Relaxed structures from a DFT study of In on Hf's site in HfO2 (P21/c)

They can include metastable forms and reference structures, such as a clean host or a free molecule. Learned potentials proposed many of the starting structures, and made any amorphous part.

A periodic cell (Hf23InO48, charge -3), relaxed in DD-RSH-CAM:
72
Lattice="5.9776 -5.1817 -5.2301 5.9776 5.1817 -5.2301 3.3847 0 10.4407" pbc="T T T"
O 8.416 0.806 -7.035
Hf 10.216 -0.199 -6.78
Hf 7.327 -2.803 -6.306
Hf 7.29 2.376 -6.346
O 9.021 -1.65 -6.046
O 10.876 1.206 -5.267
O 6.227 -1.254 -5.116
O 11.364 -1.261 -5.082
O 8.083 -3.27 -4.484
O 8.025 1.761 -4.428
Hf 9.765 -2.345 -4.171
Hf 9.793 2.775 -4.152
Hf 6.872 0.203 -3.725
Hf 11.974 0.217 -3.686
O 8.632 -0.805 -3.42
O 5.309 1.239 -2.772
O 10.404 1.348 -2.704
O 5.047 -3.654 -2.501
O 5.86 -1.314 -2.515
O 10.883 -1.308 -2.484
O 5.543 3.616 -2.374
O 2.532 0.871 -1.842
O 7.617 0.874 -1.818
O 12.703 0.866 -1.826
O 7.674 -4.288 -1.577
Hf 4.236 -0.246 -1.557
Hf 14.454 -0.209 -1.567
Hf 9.322 -0.206 -1.525
Hf 6.426 -2.83 -1.08
Hf 6.416 2.335 -1.075
O 3.037 -1.727 -0.802
O 8.153 -1.699 -0.796
O 8.144 3.433 -0.807
O 4.872 1.235 -0.124
O 9.988 1.268 -0.119
O 5.351 -1.265 0.093
O 10.44 -1.247 0.119
O 7.18 1.71 0.821
O 12.288 1.728 0.798
O 7.146 -3.401 0.88
Hf 8.897 -2.381 1.078
Hf 8.896 2.804 1.06
In 0.981 0.121 1.478
Hf 5.997 0.193 1.543
Hf 11.121 0.217 1.518
O 12.812 -0.855 1.765
O 7.748 -0.846 1.798
O 7.726 4.312 1.795
O 2.895 -0.896 1.89
O 9.602 -3.88 2.402
O 9.537 1.345 2.474
O 4.465 1.353 2.492
O 10.077 3.852 2.623
O 5.108 -1.344 2.747
O 10.011 -1.344 2.713
O 6.774 0.904 3.399
Hf 3.346 -0.21 3.717
Hf 8.466 -0.229 3.702
Hf 5.604 -2.795 4.137
Hf 5.572 2.39 4.124
O 7.151 3.562 4.431
O 7.26 -1.659 4.452
O 8.972 -3.749 4.841
O 9.434 3.704 5.038
O 9.13 1.193 5.091
O 4.059 1.279 5.109
O 4.472 -1.252 5.307
O 6.356 1.702 5.992
Hf 8.094 -2.438 6.314
Hf 8.031 2.821 6.284
Hf 5.175 0.2 6.719
O 6.886 -0.907 7.03

A periodic cell (Hf23InO48, net moment 1 μB), relaxed in DD-RSH-CAM:
72
Lattice="5.9776 -5.1817 -5.2301 5.9776 5.1817 -5.2301 3.3847 0 10.4407" pbc="T T T"
O 8.457 0.867 -7.053
Hf 10.175 -0.202 -6.766
Hf 7.294 2.382 -6.311
O 9.019 -1.71 -5.999
O 10.867 1.253 -5.347
O 6.245 -1.285 -5.115
O 11.362 -1.237 -5.108
O 6.167 3.879 -5.139
O 8.117 -3.505 -4.455
O 8.052 1.696 -4.44
Hf 9.76 2.805 -4.153
Hf 9.89 -2.309 -4.139
Hf 6.873 0.196 -3.713
Hf 12.015 0.252 -3.704
O 8.568 -0.959 -3.403
O 5.259 -3.851 -2.713
O 5.314 1.291 -2.741
O 10.425 1.337 -2.74
O 5.783 -1.343 -2.509
O 10.915 -1.306 -2.509
O 5.708 3.773 -2.467
O 7.65 -4.256 -1.813
O 2.494 0.88 -1.758
O 7.634 0.876 -1.849
O 12.742 0.9 -1.831
Hf 4.214 -0.224 -1.528
Hf 9.336 -0.211 -1.533
Hf 14.449 -0.205 -1.525
Hf 6.438 -2.813 -1.108
Hf 6.453 2.354 -1.102
O 3.038 -1.733 -0.804
O 8.143 -1.685 -0.793
O 8.146 3.472 -0.81
O 4.865 1.273 -0.119
O 9.988 1.267 -0.133
O 5.34 -1.246 0.103
O 10.46 -1.247 0.094
O 7.187 -3.441 0.788
O 7.178 1.716 0.786
O 12.296 1.722 0.777
Hf 8.893 -2.362 1.052
Hf 8.888 2.813 1.075
Hf 6.006 0.204 1.523
Hf 11.12 0.231 1.504
In 0.838 0.081 1.58
O 2.675 -0.877 1.814
O 7.719 -0.868 1.812
O 12.81 -0.883 1.801
O 7.729 4.319 1.816
O 9.575 -3.834 2.457
O 9.55 1.347 2.481
O 4.471 1.365 2.486
O 4.944 -1.321 2.735
O 10.019 -1.319 2.697
O 10.028 3.86 2.718
O 6.757 0.885 3.402
Hf 3.344 -0.2 3.684
Hf 8.451 -0.204 3.687
Hf 5.581 -2.789 4.133
Hf 10.655 -2.767 4.055
Hf 5.579 2.38 4.139
O 7.291 -1.698 4.433
O 7.269 3.478 4.427
O 9.141 -3.88 5.047
O 9.123 1.233 5.102
O 4.019 1.266 5.097
O 4.473 -1.251 5.34
O 6.309 1.705 6.022
Hf 8.047 -2.402 6.302
Hf 8.013 2.79 6.306
Hf 5.139 0.196 6.745
O 6.854 -0.881 7.043

A periodic cell (Hf23InO48, charge +3), relaxed in DD-RSH-CAM:
72
Lattice="5.9776 -5.1817 -5.2301 5.9776 5.1817 -5.2301 3.3847 0 10.4407" pbc="T T T"
In 12.16 0.086 -9.065
O 8.469 0.847 -7.008
Hf 10.104 -0.307 -6.695
Hf 7.312 2.382 -6.305
O 8.964 -1.809 -5.909
O 10.839 1.24 -5.337
O 6.131 3.812 -5.211
O 6.227 -1.301 -5.122
O 11.351 -1.262 -5.125
O 8.038 1.799 -4.357
Hf 9.863 2.613 -4.229
O 8.209 -3.634 -4.111
Hf 9.917 -2.344 -4.077
Hf 6.903 0.184 -3.7
Hf 12.059 0.187 -3.74
O 8.633 -0.89 -3.427
O 5.323 1.291 -2.724
O 10.495 1.279 -2.744
O 5.25 -3.764 -2.62
O 5.786 -1.284 -2.526
O 10.951 -1.336 -2.514
O 5.714 3.777 -2.455
O 7.874 -4.206 -1.904
O 12.809 0.915 -1.922
O 2.491 0.909 -1.783
O 7.656 0.864 -1.84
Hf 4.204 -0.177 -1.502
Hf 9.356 -0.22 -1.546
Hf 6.394 -2.697 -1.111
Hf 6.489 2.347 -1.117
O 8.193 3.519 -0.914
O 8.153 -1.711 -0.832
O 2.993 -1.615 -0.634
O 4.913 1.251 -0.092
O 10.031 1.258 -0.149
O 5.39 -1.303 0.073
O 10.457 -1.272 0.098
O 7.25 -3.58 0.599
O 7.236 1.691 0.746
O 12.346 1.658 0.732
Hf 8.89 -2.392 1.032
Hf 8.943 2.747 1.053
Hf 6.051 0.218 1.501
Hf 11.147 0.195 1.498
O 7.674 -0.967 1.826
O 12.869 -0.895 1.825
O 7.751 4.248 1.77
O 2.163 0.492 2.023
O 9.559 -3.859 2.45
O 4.511 1.324 2.528
O 9.576 1.305 2.457
O 4.696 -1.347 2.598
O 10.028 -1.353 2.687
O 10.049 3.816 2.689
O 6.782 0.871 3.365
Hf 8.459 4.915 3.61
Hf 8.468 -0.214 3.671
Hf 3.545 -0.222 3.855
Hf 10.602 -2.775 4.031
Hf 5.627 -2.86 4.117
Hf 5.611 2.379 4.131
O 7.255 3.477 4.424
O 7.246 -1.657 4.453
O 9.096 -3.878 5.004
O 4.066 1.243 5.144
O 9.16 1.215 5.098
O 4.547 -1.28 5.331
O 6.342 1.649 5.997
Hf 8.003 -2.312 6.301
Hf 8.004 2.682 6.289
Hf 5.152 0.196 6.793
O 6.82 -0.921 7.123

A periodic cell (Hf23InO48, charge +2, net moment 1 μB), relaxed in DD-RSH-CAM:
72
Lattice="5.9776 -5.1817 -5.2301 5.9776 5.1817 -5.2301 3.3847 0 10.4407" pbc="T T T"
O 8.467 0.842 -7.053
Hf 10.14 -0.248 -6.732
Hf 7.286 2.355 -6.34
O 8.953 -1.828 -5.883
O 10.795 1.288 -5.319
O 6.114 3.799 -5.211
O 6.254 -1.311 -5.126
O 11.337 -1.223 -5.126
O 8.013 1.73 -4.441
Hf 9.932 -2.303 -4.094
Hf 9.691 2.804 -4.137
Hf 6.874 0.197 -3.726
Hf 12.006 0.248 -3.727
O 7.973 -3.274 -3.354
O 8.624 -0.871 -3.416
O 5.302 1.283 -2.743
O 10.452 1.346 -2.734
O 5.366 -3.909 -2.632
O 5.745 -1.32 -2.523
O 10.925 -1.307 -2.512
O 5.698 3.77 -2.479
O 7.978 -3.744 -2.148
O 7.65 0.929 -1.878
O 12.824 0.966 -1.933
O 2.465 0.894 -1.785
Hf 14.442 -0.246 -1.579
Hf 4.163 -0.188 -1.543
Hf 9.322 -0.193 -1.546
Hf 6.283 -2.696 -1.053
Hf 6.454 2.358 -1.123
O 3.006 -1.706 -0.779
O 8.055 -1.623 -0.787
O 8.114 3.591 -0.813
O 4.864 1.284 -0.118
O 10.029 1.266 -0.139
O 5.309 -1.253 0.105
O 10.419 -1.278 0.076
O 7.261 -3.629 0.539
O 12.392 1.615 0.737
O 7.219 1.685 0.726
Hf 8.866 -2.39 0.994
Hf 8.9 2.805 1.054
In 0.725 -0.041 1.458
Hf 6.048 0.218 1.495
Hf 11.127 0.201 1.489
O 7.663 -0.974 1.834
O 7.69 4.245 1.838
O 12.77 -0.975 1.882
O 2.614 -0.779 1.85
O 9.546 -3.851 2.416
O 4.527 1.344 2.47
O 9.564 1.322 2.452
O 4.93 -1.336 2.725
O 9.994 -1.324 2.656
O 10.019 3.842 2.684
O 6.792 0.899 3.359
Hf 3.496 -0.265 3.685
Hf 8.447 -0.221 3.682
Hf 10.611 -2.732 3.961
Hf 5.623 -2.832 4.131
Hf 5.592 2.377 4.123
O 7.306 -1.705 4.477
O 7.21 3.531 4.46
O 9.32 -3.92 5.089
O 4.019 1.236 5.052
O 9.118 1.203 5.087
O 4.506 -1.283 5.314
O 6.309 1.656 5.981
Hf 8.066 -2.397 6.313
Hf 7.98 2.742 6.294
Hf 5.135 0.178 6.733
O 6.825 -0.927 7.056
